Relaxed structures: RuIr3O8

Biaxial strain was applied to RuIr3O8 in the (100) plane. Positive strain is tensile. Indices refer to the conventional cell of the ordered crystal (Immm). On the tetragonal axes of the simpler crystal in which Ru and Ir aren't told apart, (100) is of the type {001}. The atoms and the rest of the lattice relaxed, so that the only stress is the imposed one.

RuIr3O8 (Immm), relaxed in vdW-DF (SIESTA):
{"group": "Immm", "cell": {"a": 6.417, "b": 6.465, "c": 6.471}, "sites": [["Ir", "2c", 0, 0, 0.5], ["Ir", "4e", 0.2487, 0.5, 0.5], ["O", "4i", 0, 0, 0.192], ["O", "4j", 0, 0.5, 0.3071], ["O", "8n", 0.2496, 0.308, 0], ["Ru", "2d", 0, 0.5, 0]]}

RuIr3O8 (Immm), -1% biaxial strain in the (100) plane, relaxed in r2SCAN (VASP):
{"group": "Immm", "cell": {"a": 6.299, "b": 6.303, "c": 6.365}, "sites": [["Ir", "2b", 0, 0.5, 0.5], ["Ir", "4i", 0, 0, 0.251], ["O", "4e", 0.1906, 0, 0], ["O", "4f", 0.1929, 0, 0.5], ["O", "8l", 0, 0.31, 0.2485], ["Ru", "2d", 0, 0.5, 0]]}

RuIr3O8 (Immm), -1% biaxial strain in the (100) plane, relaxed in PBEsol (VASP):
{"group": "Immm", "cell": {"a": 6.271, "b": 6.272, "c": 6.338}, "sites": [["Ir", "2d", 0, 0.5, 0], ["Ir", "4i", 0, 0, 0.251], ["O", "4g", 0, 0.1904, 0], ["O", "4h", 0, 0.1925, 0.5], ["O", "8m", 0.1897, 0.5, 0.2517], ["Ru", "2b", 0, 0.5, 0.5]]}

RuIr3O8 (Immm), -1% biaxial strain in the (100) plane, relaxed in vdW-DF (SIESTA):
{"group": "Immm", "cell": {"a": 6.399, "b": 6.407, "c": 6.456}, "sites": [["Ir", "2d", 0, 0.5, 0], ["Ir", "4i", 0, 0, 0.2513], ["O", "4g", 0, 0.191, 0], ["O", "4h", 0, 0.1921, 0.5], ["O", "8m", 0.191, 0.5, 0.2504], ["Ru", "2b", 0, 0.5, 0.5]]}

RuIr3O8 (Immm), -2% biaxial strain in the (100) plane, relaxed in r2SCAN (VASP):
{"group": "Immm", "cell": {"a": 6.235, "b": 6.239, "c": 6.405}, "sites": [["Ir", "2b", 0, 0.5, 0.5], ["Ir", "4i", 0, 0, 0.251], ["O", "4e", 0.1895, 0, 0], ["O", "4f", 0.1919, 0, 0.5], ["O", "8l", 0, 0.3111, 0.2485], ["Ru", "2d", 0, 0.5, 0]]}

RuIr3O8 (Immm), -2% biaxial strain in the (100) plane, relaxed in PBEsol (VASP):
{"group": "Immm", "cell": {"a": 6.208, "b": 6.209, "c": 6.379}, "sites": [["Ir", "2d", 0, 0.5, 0], ["Ir", "4i", 0, 0, 0.251], ["O", "4g", 0, 0.1892, 0], ["O", "4h", 0, 0.1914, 0.5], ["O", "8m", 0.1885, 0.5, 0.2517], ["Ru", "2b", 0, 0.5, 0.5]]}

RuIr3O8 (Immm), -2% biaxial strain in the (100) plane, relaxed in vdW-DF (SIESTA):
{"group": "Immm", "cell": {"a": 6.334, "b": 6.343, "c": 6.495}, "sites": [["Ir", "2d", 0, 0.5, 0], ["Ir", "4i", 0, 0, 0.2513], ["O", "4g", 0, 0.19, 0], ["O", "4h", 0, 0.1912, 0.5], ["O", "8m", 0.19, 0.5, 0.2504], ["Ru", "2b", 0, 0.5, 0.5]]}

RuIr3O8 (Immm), -3% biaxial strain in the (100) plane, relaxed in r2SCAN (VASP):
{"group": "Immm", "cell": {"a": 6.172, "b": 6.176, "c": 6.445}, "sites": [["Ir", "2b", 0, 0.5, 0.5], ["Ir", "4i", 0, 0, 0.251], ["O", "4e", 0.1883, 0, 0], ["O", "4f", 0.1909, 0, 0.5], ["O", "8l", 0, 0.3123, 0.2485], ["Ru", "2d", 0, 0.5, 0]]}

RuIr3O8 (Immm), -3% biaxial strain in the (100) plane, relaxed in PBEsol (VASP):
{"group": "Immm", "cell": {"a": 6.144, "b": 6.146, "c": 6.419}, "sites": [["Ir", "2d", 0, 0.5, 0], ["Ir", "4i", 0, 0, 0.251], ["O", "4g", 0, 0.188, 0], ["O", "4h", 0, 0.1903, 0.5], ["O", "8m", 0.1873, 0.5, 0.2516], ["Ru", "2b", 0, 0.5, 0.5]]}

RuIr3O8 (Immm), -3% biaxial strain in the (100) plane, relaxed in vdW-DF (SIESTA):
{"group": "Immm", "cell": {"a": 6.27, "b": 6.278, "c": 6.534}, "sites": [["Ir", "2d", 0, 0.5, 0], ["Ir", "4i", 0, 0, 0.2513], ["O", "4g", 0, 0.1889, 0], ["O", "4h", 0, 0.1903, 0.5], ["O", "8m", 0.189, 0.5, 0.2503], ["Ru", "2b", 0, 0.5, 0.5]]}

RuIr3O8 (Immm), -3% biaxial strain in the (100) plane, other dimensions held, relaxed in r2SCAN (VASP):
{"group": "Immm", "cell": {"a": 6.172, "b": 6.176, "c": 6.325}, "sites": [["Ir", "2b", 0, 0.5, 0.5], ["Ir", "4i", 0, 0, 0.2509], ["O", "4e", 0.1897, 0, 0], ["O", "4f", 0.1923, 0, 0.5], ["O", "8l", 0, 0.311, 0.2483], ["Ru", "2d", 0, 0.5, 0]]}

RuIr3O8 (Immm), -3% biaxial strain in the (100) plane, other dimensions held, relaxed in PBEsol (VASP):
{"group": "Immm", "cell": {"a": 6.144, "b": 6.146, "c": 6.296}, "sites": [["Ir", "2d", 0, 0.5, 0], ["Ir", "4i", 0, 0, 0.251], ["O", "4g", 0, 0.1894, 0], ["O", "4h", 0, 0.1918, 0.5], ["O", "8m", 0.1887, 0.5, 0.2519], ["Ru", "2b", 0, 0.5, 0.5]]}

RuIr3O8 (Immm), -3% biaxial strain in the (100) plane, other dimensions held, relaxed in vdW-DF (SIESTA):
{"group": "Immm", "cell": {"a": 6.27, "b": 6.278, "c": 6.417}, "sites": [["Ir", "2d", 0, 0.5, 0], ["Ir", "4i", 0, 0, 0.2512], ["O", "4g", 0, 0.1901, 0], ["O", "4h", 0, 0.1915, 0.5], ["O", "8m", 0.19, 0.5, 0.2506], ["Ru", "2b", 0, 0.5, 0.5]]}
